Relaxed structures: Ni6Sb

In Ni6Sb, one Ni atom in 24 (site 2 of 3) was replaced by Co or Cu. All runs used one cell of 28 atoms, in which the atoms and the lattice relaxed.

Ni6Sb (P4/mmm), spin-polarized, relaxed in r2SCAN:
{"group": "P4/mmm", "cell": {"a": 3.494, "c": 7.236}, "sites": [["Ni", "1a", 0, 0, 0], ["Ni", "1c", 0.5, 0.5, 0], ["Ni", "4i", 0, 0.5, 0.2382], ["Sb", "1b", 0, 0, 0.5]]}

Ni6Sb (P4/mmm), spin-polarized, relaxed in PBEsol:
{"group": "P4/mmm", "cell": {"a": 3.467, "c": 7.218}, "sites": [["Ni", "1a", 0, 0, 0], ["Ni", "1c", 0.5, 0.5, 0], ["Ni", "4i", 0, 0.5, 0.24], ["Sb", "1b", 0, 0, 0.5]]}

Co substituting for Ni (site 2 of 3) in Ni6Sb (P4/mmm), 1 in 24, spin-polarized, relaxed in r2SCAN:
{"group": "I4/mmm", "cell": {"a": 6.989, "c": 14.476}, "sites": [["Co", "2b", 0, 0, 0.5], ["Ni", "2a", 0, 0, 0], ["Ni", "4c", 0, 0.5, 0], ["Ni", "8h", 0.2488, 0.2488, 0.5], ["Ni", "16n", 0, 0.2494, 0.1188], ["Ni", "16n", 0, 0.2509, 0.3805], ["Sb", "8f", 0.25, 0.25, 0.25]]}

Co substituting for Ni (site 2 of 3) in Ni6Sb (P4/mmm), 1 in 24, spin-polarized, relaxed in PBEsol:
{"group": "I4/mmm", "cell": {"a": 6.943, "c": 14.419}, "sites": [["Co", "2b", 0, 0, 0.5], ["Ni", "2a", 0, 0, 0], ["Ni", "4c", 0, 0.5, 0], ["Ni", "8h", 0.249, 0.249, 0.5], ["Ni", "16n", 0, 0.2499, 0.1196], ["Ni", "16n", 0, 0.2502, 0.3801], ["Sb", "8f", 0.25, 0.25, 0.25]]}

Cu substituting for Ni (site 2 of 3) in Ni6Sb (P4/mmm), 1 in 24, spin-polarized, relaxed in r2SCAN:
{"group": "I4/mmm", "cell": {"a": 7.0, "c": 14.433}, "sites": [["Cu", "2b", 0, 0, 0.5], ["Ni", "2a", 0, 0, 0], ["Ni", "4c", 0, 0.5, 0], ["Ni", "8h", 0.2488, 0.2488, 0], ["Ni", "16n", 0, 0.2494, 0.1194], ["Ni", "16n", 0, 0.2522, 0.3801], ["Sb", "8f", 0.25, 0.25, 0.25]]}

Cu substituting for Ni (site 2 of 3) in Ni6Sb (P4/mmm), 1 in 24, spin-polarized, relaxed in PBEsol:
{"group": "I4/mmm", "cell": {"a": 6.941, "c": 14.429}, "sites": [["Cu", "2b", 0, 0, 0.5], ["Ni", "2a", 0, 0, 0], ["Ni", "4c", 0, 0.5, 0], ["Ni", "8h", 0.249, 0.249, 0], ["Ni", "16n", 0, 0.2494, 0.1201], ["Ni", "16n", 0, 0.252, 0.3792], ["Sb", "8f", 0.25, 0.25, 0.25]]}
